Relaxed structures: Zr3VO8

Hydrostatic pressure was applied to Zr3VO8. The atoms and the lattice relaxed at each pressure.

Zr3VO8 (Pm-3m), spin-polarized, unstable to distortion according to a learned potential, relaxed in PBEsol:
{"group": "Pm-3m", "cell": {"a": 4.985}, "sites": [["O", "8g", 0.2556, 0.2556, 0.2556], ["V", "1b", 0.5, 0.5, 0.5], ["Zr", "3d", 0, 0, 0.5]]}

Zr3VO8 (Pm-3m), at 2 GPa, spin-polarized, relaxed in PBEsol:
{"group": "Pm-3m", "cell": {"a": 4.973}, "sites": [["O", "8g", 0.2557, 0.2557, 0.2557], ["V", "1b", 0.5, 0.5, 0.5], ["Zr", "3d", 0, 0, 0.5]]}

Zr3VO8 (Pm-3m), at 4 GPa, spin-polarized, relaxed in PBEsol:
{"group": "Pm-3m", "cell": {"a": 4.96}, "sites": [["O", "8g", 0.2558, 0.2558, 0.2558], ["V", "1b", 0.5, 0.5, 0.5], ["Zr", "3d", 0, 0, 0.5]]}

Zr3VO8 (Pm-3m), at 8 GPa, spin-polarized, relaxed in PBEsol:
{"group": "Pm-3m", "cell": {"a": 4.937}, "sites": [["O", "8g", 0.256, 0.256, 0.256], ["V", "1b", 0.5, 0.5, 0.5], ["Zr", "3d", 0, 0, 0.5]]}
